Na2OsRuF12 (C2)

Na2OsRuF12 was modelled from NaRuF6 (P312) by replacing 50% of the Ru by Os in an ordered pattern.

We optimised the atoms and lattice with plane-wave PBEsol in GPAW, keeping the symmetry. We then ran the hybrid HSE06 (VASP) on the result. For comparison we relaxed it with the machine-learned potential SevenNet-0.

Computing times, on virtual CPUs of a shared Intel Xeon server
Method | k-points | One run
PBEsol (GPAW) | 5×5×5 | 9.5 min on 8 CPUs
r2SCAN (VASP) | 5×5×5 | not given
HSE06 (VASP) | 3×3×3 | not given
SevenNet-0 | n/a | under 1 s on 1 CPU
One run is the wall time to compute the 16-atom cell from scratch, at fixed geometry with those k-points, plus any analysis of its bands, orbitals and charges, which differs between methods.

Spin-orbit coupling is left out of the properties listed below, though the crystal holds Os. Bulk Na2OsRuF12 was computed with parallel spins. At its relaxed geometry under PBEsol, one antiparallel start ends within 15 meV per magnetic atom, so the true order is left open.

The crystal is monoclinic (C2). Its primitive cell in POSCAR format:
Na2OsRuF12
1.0
5.2341 0 -0.0048
-2.6217 4.5221 5.0031
-2.6217 -4.5221 5.0031
F Na Os Ru
12 2 1 1
Direct
0.9961 0.3268 0.9534
0.4988 0.8284 0.4544
0.4322 0.4757 0.8047
0.931 0.9762 0.3072
0.9913 0.6195 0.6604
0.4941 0.1186 0.1644
0.5087 0.8396 0.8805
0.0059 0.3356 0.3814
0.5039 0.5466 0.1732
0.0012 0.0456 0.6716
0.0678 0.6953 0.0243
0.569 0.1928 0.5238
0.0004 0.0005 0.0012
0.4996 0.4988 0.4995
0.25 0.584 0.916
0.75 0.0828 0.4172

Property | Method and value
Band gap (eV) | PBEsol gives 0.45, HSE06 gives 2.83
Formation energy (eV/atom) | PBEsol gives −2.096, SevenNet-0 gives −2.048
Spin moment per atom (μB) | PBEsol gives 0.38, HSE06 gives 0.38
Volume per atom (Å³) | PBEsol gives 14.80, SevenNet-0 gives 15.66

In PBEsol the valence edge is mainly Os d and F p; the conduction edge is mainly Ru d and F p.

At 0 K, SevenNet-0 finds no imaginary vibration in a supercell of 32 atoms.